Crystal record: TiPd6Al (P4/mmm)

TiPd6Al was modelled from TaPt6Al (P4/mmm) by replacing Pt by Pd, then replacing Ta by Ti.

The geometry is from r2SCAN (our DFT code, 500 eV cutoff) under symmetry constraints. Values from the hybrid HSE06 (our DFT code) and PBEsol (our DFT code) follow a separate relaxation.

Computing times, on virtual CPUs of a shared Intel Xeon server
Method | k-points | One run
r2SCAN (our DFT code) | 9×9×5 | 2.5 min on 1 CPU
PBEsol (our DFT code) | 9×9×5 | 90 s on 1 CPU
MN15-L (VASP) | 9×9×5 | not given
r2SCAN+SOC (VASP) | 9×9×5 | not given
r2SCAN+D3(BJ) (our DFT code) | 9×9×5 | 90 s on 1 CPU
HSE06 (our DFT code) | 7×7×4 | 1.8 min on 4 CPUs
One run is the wall time to compute the 8-atom cell from scratch, at fixed geometry with those k-points, plus any analysis of its bands, orbitals and charges, which differs between methods.

HSE06 tends to make a metal's bands too wide and its moments too large, so a GGA is often nearer to measurement. The density of states is a broadened average over interpolated bands, and can be 20% or more from the value at the Fermi level itself.

Property | r2SCAN | HSE06 | PBEsol
Formation energy (eV/atom) | −0.672 | −0.809 | −0.687
Volume per atom (Å³) | 14.63 | 14.60 | 14.36
Bulk modulus (GPa) | n/a | n/a | 198
Density of states at E_F (states/eV per atom) | 0.40 | 0.24 | 0.45

It has no band gap in r2SCAN, and the states at the Fermi level are mainly Pd d. It has none in HSE06 either. The force field EAM disagrees on the bulk modulus, giving 146 GPa.

At 0 K, r2SCAN finds no imaginary vibration at the zone centre, though the machine-learned potential SevenNet-l3i5 finds it unstable, with imaginary vibration in a supercell of 32 atoms (down to 39i cm⁻¹).

The crystal is tetragonal (P4/mmm). Its primitive cell in JSON:
{"lattice_angstrom": [[3.8915, 0.0, 0.0], [0.0, 3.8915, 0.0], [0.0, 0.0, 7.727]], "species": ["Al", "Ti", "Pd", "Pd", "Pd", "Pd", "Pd", "Pd"], "fractional": [[0.0, 0.0, 0.5], [0.0, 0.0, 0.0], [0.5, 0.5, 0.0], [0.5, 0.5, 0.5], [0.0, 0.5, 0.2497], [0.0, 0.5, 0.7503], [0.5, 0.0, 0.2497], [0.5, 0.0, 0.7503]]}